Computed properties of CaPdSn6 (P4/mmm)

This crystal was derived from CaPdAl6 (P4/mmm) by replacing Al by Sn.

How was it computed?
r2SCAN: meta-GGA DFT (VASP), gave the structure
PBEsol: plane-wave DFT (VASP), relaxed for itself

Computing times, on virtual CPUs of a shared Intel Xeon server
Method | k-points | One run
r2SCAN (VASP) | 8×8×4 | 2.4 min on 4 CPUs
PBEsol (VASP) | 8×8×4 | 4.2 min on 1 CPU
revTPSS (VASP) | 8×8×4 | 2.6 min on 2 CPUs
rMGGAC (VASP) | 8×8×4 | 29 min on 4 CPUs
HSE06 (VASP) | 8×8×4 | 33 min on 16 CPUs
HSE12s (VASP) | 8×8×4 | 45 min on 16 CPUs
One run is the wall time to compute the 8-atom cell from scratch, at fixed geometry with those k-points, plus any analysis of its bands, orbitals and charges, which differs between methods. HSE06 (VASP) takes its exact exchange from every second k-point along each axis. HSE12s (VASP) takes its exact exchange from every second k-point along each axis.

A machine-learned potential finds that this structure, once disturbed, distorts and gains at least 40 meV per atom. Optical values are for the mean permittivity over polarisations, from direct transitions, broadened by 0.1 eV or more, and lack excitons, local fields and phonons. They have a k-mesh of their own (12×12×6), which can leave them a few per cent off. Free electrons have Gaussian fillings of 0.2 eV here, and an assumed damping of 0.1 eV. In tests on known metals, the reflectance of orange or red light was typically 5 points off, but up to 30 in coloured ones such as copper and gold. In tests on known crystals, the index and extinction at 193 nm were typically 0.1 off, and at times 0.6.

Where are the atoms?
The crystal is tetragonal (P4/mmm). Its primitive cell in JSON:
{"lattice_angstrom": [[4.6107, 0.0, 0.0], [0.0, 4.6107, 0.0], [0.0, 0.0, 10.4963]], "species": ["Sn", "Sn", "Sn", "Sn", "Sn", "Sn", "Ca", "Pd"], "fractional": [[0.5, 0.5, 0.1447], [0.5, 0.5, 0.8553], [0.0, 0.5, 0.344], [0.0, 0.5, 0.656], [0.5, 0.0, 0.344], [0.5, 0.0, 0.656], [0.0, 0.0, 0.0], [0.0, 0.0, 0.5]]}

What does the calculation predict?
Property | r2SCAN | PBEsol
Formation energy (eV/atom) | −0.170 | −0.268
Volume per atom (Å³) | 27.89 | 27.21
Reflectance at 589 nm (%) | 67.6 | 68.9
Refractive index at 589 nm | 2.84 | 2.86
Extinction coefficient at 193 nm | 2.02 | 1.98

It has no band gap in r2SCAN, and the states at the Fermi level are mainly Sn p and Sn s. It has none in HSE06 or HSE12s either.

What is known of its stability?
At 0 K, the machine-learned potential PET-OMAD-S finds almost no stiffness against one strain.